Crystal record: Ni6AgAuZn4 (I4/mmm)

Ni6AgAuZn4 was modelled from Pd3AgZn2 (P4/mmm) by replacing 50% of the Ag by Au in an ordered pattern, then replacing Pd by Ni.

Method
Structure relaxed by r2SCAN in our DFT code. Also run on that structure: the hybrid HSE06 (our DFT code). Relaxed separately: PBEsol (our DFT code) and the machine-learned potential PET-OMat-S.

Computing times, on virtual CPUs of a shared Intel Xeon server
Method | k-points | One run
r2SCAN (our DFT code) | 8×8×8 | 2.6 min on 1 CPU
r2SCAN (VASP) | 8×8×8 | not given
PBEsol (our DFT code) | 8×8×8 | 88 s on 1 CPU
r2SCAN+rVV10 (our DFT code) | 8×8×8 | 2.1 min on 1 CPU
HSE06 (our DFT code) | 8×8×8 | 1.9 min on 16 CPUs
PET-OMat-S | n/a | 1.1 s on 1 CPU
One run is the wall time to compute the 12-atom cell from scratch, at fixed geometry with those k-points, plus any analysis of its bands, orbitals and charges, which differs between methods.

The properties listed below are for a state with no moment on Ni. HSE06 tends to make a metal's bands too wide and its moments too large, so a GGA is often nearer to measurement. The density of states is a broadened average over interpolated bands, and can be 20% or more from the value at the Fermi level itself.

Properties
Property | r2SCAN | HSE06 | PBEsol | PET-OMat-S
Formation energy (eV/atom) | −0.102 | n/a | −0.134 | −0.123
Volume per atom (Å³) | 12.30 | n/a | 12.15 | 12.74
Bulk modulus (GPa) | n/a | n/a | 176 | 148
Density of states within 0.4 eV of E_F (states/eV per atom) | 0.51 | 0.27 | 0.57 | n/a
Shear modulus (GPa) | n/a | n/a | 58 | 40
Debye temperature from elasticity (K) | n/a | n/a | 344 | 288
Highest phonon at Γ (cm⁻¹) | n/a | n/a | 267 | 254

It has no band gap in r2SCAN, and the states at the Fermi level are mainly Ni d. It has none in HSE06 either.

Stability
At 0 K, PBEsol finds no imaginary vibration at the zone centre, though PET-OMat-S finds a vibration that is very soft or unstable.

Structure
data_Ni6AgAuZn4
_symmetry_space_group_name_H-M 'I4/mmm'
_symmetry_Int_Tables_number 139
_cell_length_a 3.97
_cell_length_b 3.97
_cell_length_c 18.728
_cell_angle_alpha 90
_cell_angle_beta 90
_cell_angle_gamma 90
loop_
_atom_site_label
_atom_site_fract_x
_atom_site_fract_y
_atom_site_fract_z
Zn1 0 0 0.3287
Zn2 0 0 0.1709
Ni1 0 0.5 0.25
Ni2 0 0.5 0.0955
Au1 0 0 0.5
Ag1 0 0 0